Relaxed structures: Al7P4As3

One point defect at a time was put into Al7P4As3: P vacancy (site 2 of 4); As vacancy (site 2 of 3); As vacancy (site 3 of 3). The perfect cell has 42 atoms. Its lattice was held, and the atoms relaxed.

A neutral P vacancy (site 2 of 4) in Al7P4As3 (R3m), 42-atom cell, spin-polarized, relaxed in PBE (VASP):
41
Lattice="0 -6.8596 0 -5.9406 3.4298 0 1.9802 -1.1433 -22.6398" pbc="T T T"
P -1.983 -1.142 -20.258
P 0.001 -4.572 -20.244
P -3.961 2.285 -20.244
Al -1.981 -3.427 -19.466
Al -3.959 -0.001 -19.454
Al -0.003 -0.001 -19.466
As -1.981 -3.428 -16.97
As -0.002 0 -16.97
As -3.961 0 -16.949
Al -1.974 -5.712 -16.063
Al -3.962 -2.294 -16.063
Al -0.008 -2.282 -16.063
P -1.961 -5.705 -13.658
P -3.961 -2.309 -13.658
P -0.02 -2.275 -13.658
Al 0.033 -4.554 -12.871
Al -2.013 -1.124 -12.869
Al -3.961 2.248 -12.871
As 0.075 -4.525 -10.37
As -2.065 -1.094 -10.366
As -3.965 2.198 -10.37
Al -0.004 -6.857 -9.627
Al -1.985 -3.428 -9.627
Al -3.969 0.005 -9.125
P 0.013 -6.854 -7.263
P -1.978 -3.444 -7.263
Al 0.067 -2.325 -6.62
Al -3.938 -2.213 -6.605
Al -2.033 1.087 -6.605
P -3.959 -2.251 -4.198
P 0.027 -2.302 -4.207
P -2.01 1.124 -4.198
Al -3.963 -4.562 -3.416
Al -0.01 -4.576 -3.416
Al -1.968 -1.15 -3.411
As -3.961 -4.563 -0.915
As -0.009 -4.578 -0.915
As -1.974 -1.147 -0.911
Al -1.98 -3.429 -0.007
Al -3.963 0.001 -0.028
Al 0 -0.001 -0.007

A neutral As vacancy (site 2 of 3) in Al7P4As3 (R3m), 42-atom cell, spin-polarized, relaxed in PBE (VASP):
41
Lattice="0 -6.8596 0 -5.9406 3.4298 0 1.9802 -1.1433 -22.6398" pbc="T T T"
Al 0 -4.575 -22.612
Al -1.978 -1.142 -22.612
Al -3.959 2.286 -22.61
P -0.023 -4.558 -20.208
P -2.005 -1.131 -20.208
P -3.99 2.304 -20.201
Al -2.006 -3.418 -19.43
Al -3.984 0.017 -19.43
Al -0.038 0.022 -19.423
As -2.027 -3.401 -16.931
As -4.008 0.026 -16.931
As -0.086 0.049 -16.923
Al -4.021 -2.273 -16.062
Al -0.042 -2.241 -16.062
Al -2.07 1.195 -15.985
P -4.055 -2.243 -13.668
P -0.085 -2.227 -13.668
P -2.12 1.224 -13.551
Al -0.076 -4.508 -12.89
Al -2.074 -1.11 -12.89
Al -4.134 2.387 -12.764
As 0.159 -4.51 -10.445
As -1.955 -1.312 -10.445
Al 0.241 -0.139 -9.884
Al -2.112 -3.789 -9.669
Al -3.716 0.294 -9.669
P 0.098 -0.056 -7.42
P -1.936 -3.49 -7.289
P -3.886 -0.008 -7.289
Al -3.911 -2.331 -6.559
Al 0.063 -2.307 -6.559
Al -1.892 1.092 -6.533
P -3.928 -2.303 -4.147
P 0.031 -2.307 -4.147
P -1.925 1.111 -4.129
Al 0.039 -4.59 -3.356
Al -1.947 -1.168 -3.356
Al -3.924 2.266 -3.377
As 0.006 -4.574 -0.86
As -1.977 -1.148 -0.86
As -3.956 2.284 -0.872

A neutral As vacancy (site 3 of 3) in Al7P4As3 (R3m), 42-atom cell, spin-polarized, relaxed in PBE (VASP):
41
Lattice="0 -6.8596 0 -5.9406 3.4298 0 1.9802 -1.1433 -22.6398" pbc="T T T"
Al -0.041 -4.528 -22.558
Al 1.921 -1.13 -22.558
Al -2.068 -1.093 -22.483
P -0.083 -4.514 -20.165
P -4.053 2.329 -20.165
P -2.117 -1.064 -20.048
Al -0.074 -6.796 -19.387
Al -2.073 -3.398 -19.387
Al -4.131 0.098 -19.26
As 0.159 -6.797 -16.941
As -1.955 -3.599 -16.941
Al 0.242 -2.426 -16.381
Al -3.714 -1.993 -16.166
Al -2.112 0.783 -16.166
P 0.098 -2.343 -13.917
P -3.884 -2.295 -13.785
P -1.935 1.082 -13.785
Al 0.063 -4.594 -13.06
Al -3.911 2.243 -13.06
Al -1.889 -1.196 -13.031
As -3.933 -4.586 -10.556
As 0.025 -4.591 -10.556
As -1.931 -1.172 -10.536
Al -3.93 -0.017 -9.672
Al 0.034 -6.872 -9.65
Al -1.952 -3.452 -9.65
P -3.957 -0.002 -7.261
P 0.005 -6.86 -7.248
P -1.978 -3.434 -7.248
Al -3.959 -2.285 -6.471
Al 0 -2.287 -6.47
Al -1.981 1.142 -6.471
P -2.002 -5.702 -4.066
P -3.984 -2.275 -4.066
P -0.028 -2.27 -4.058
Al -0.022 -4.557 -3.286
Al -2.017 -1.122 -3.28
Al -3.985 2.298 -3.286
As -4.006 -4.545 -0.788
As -0.047 -4.548 -0.788
As -2.064 -1.095 -0.78
